Relaxed structures: ZnO

Biaxial strain was applied to ZnO in the (0001) plane. Positive strain is tensile. The atoms and the rest of the lattice relaxed, so that the only stress is the imposed one.

ZnO (P63mc), -0.75% biaxial strain in the (0001) plane, relaxed in PBEsol (Quantum ESPRESSO):
{"group": "P6_3mc", "cell": {"a": 3.207, "c": 5.255}, "sites": [["O", "2b", "1/3", "2/3", 0.3776], ["Zn", "2b", "1/3", "2/3", 0.0027]]}

ZnO (P63mc), -0.75% biaxial strain in the (0001) plane, relaxed in LDA (GPAW):
{"group": "P6_3mc", "cell": {"a": 3.152, "c": 5.178}, "sites": [["O", "2b", "1/3", "2/3", 0.3772], ["Zn", "2b", "1/3", "2/3", 0.0031]]}

ZnO (P63mc), -1.5% biaxial strain in the (0001) plane, relaxed in LDA (GPAW):
{"group": "P6_3mc", "cell": {"a": 3.128, "c": 5.216}, "sites": [["O", "2b", "1/3", "2/3", 0.3753], ["Zn", "2b", "1/3", "2/3", 0.005]]}

ZnO (P63mc), -2.25% biaxial strain in the (0001) plane, relaxed in PBEsol (Quantum ESPRESSO):
{"group": "P6_3mc", "cell": {"a": 3.159, "c": 5.333}, "sites": [["O", "2b", "1/3", "2/3", 0.3737], ["Zn", "2b", "1/3", "2/3", 0.0066]]}

ZnO (P63mc), -2.25% biaxial strain in the (0001) plane, relaxed in LDA (GPAW):
{"group": "P6_3mc", "cell": {"a": 3.105, "c": 5.254}, "sites": [["O", "2b", "1/3", "2/3", 0.3733], ["Zn", "2b", "1/3", "2/3", 0.007]]}

ZnO (P63mc), -2.25% biaxial strain in the (0001) plane, other dimensions held, relaxed in PBEsol (Quantum ESPRESSO):
{"group": "P6_3mc", "cell": {"a": 3.159, "c": 5.216}, "sites": [["O", "2b", "1/3", "2/3", 0.3764], ["Zn", "2b", "1/3", "2/3", 0.0039]]}

ZnO (P63mc), -2.25% biaxial strain in the (0001) plane, other dimensions held, relaxed in LDA (GPAW):
{"group": "P6_3mc", "cell": {"a": 3.105, "c": 5.138}, "sites": [["O", "2b", "1/3", "2/3", 0.376], ["Zn", "2b", "1/3", "2/3", 0.0043]]}
